Crystal record: Cd5SnSe4Te2 (Pmm2)

This crystal was built from Pb5SnSe4Te2 (Pm; itself made from PbSe by substitution) by replacing Pb by Cd.

Method
PBEsol: plane-wave DFT (Quantum ESPRESSO), gave the structure
PET-MAD-S 1.6: machine-learned potential, relaxed for itself
r2SCAN: meta-GGA DFT (VASP), relaxed for itself

Computing times, on virtual CPUs of a shared AMD EPYC server
Method | k-points | One run
PBEsol (Quantum ESPRESSO) | 5×8×3 | 4.9 min on 16 CPUs
r2SCAN (VASP) | 5×8×3 | not given
PET-MAD-S 1.6 | n/a | under 1 s on 1 CPU
One run is the wall time to compute the 12-atom cell from scratch, at fixed geometry with those k-points, plus any analysis of its bands, orbitals and charges, which differs between methods.

A machine-learned potential finds that this structure, once disturbed, distorts and gains at least 202 meV per atom. The density of states is a broadened average over interpolated bands, and can be 20% or more from the value at the Fermi level itself.

Properties
Property | Method and value
Formation energy (eV/atom) | PBEsol gives −0.223, PET-MAD-S 1.6 gives −0.372
Volume per atom (Å³) | PBEsol gives 24.70, PET-MAD-S 1.6 gives 25.81, r2SCAN gives 25.86
Density of states within 0.4 eV of E_F (states/eV per atom) | PBEsol gives 0.33, r2SCAN gives 0.24

It has no band gap in PBEsol, and the states at the Fermi level are mainly Te p, Se p and Cd s.

Stability
At 0 K, PET-MAD-S 1.6 finds it unstable, with imaginary vibration at the zone centre (down to 114i cm⁻¹).

Structure
The crystal is orthorhombic (Pmm2). Its primitive cell in extended XYZ format, in Å:
12
Lattice="6.7023 0 -1.3705 0 3.6496 0 -4.3237 0 13.0027" pbc="T T T"
Se 5.411 1.825 2.359
Se -0.496 1.825 7.675
Se 0.321 1.825 11.617
Se 1.698 1.825 1.168
Sn 1.666 0 7.233
Te -3.365 1.825 10.384
Te 2.504 1.825 4.94
Cd 2.472 0 11.329
Cd 0.799 0 3.15
Cd -1.798 0 5.831
Cd -0.969 0 9.883
Cd 3.866 0 0.724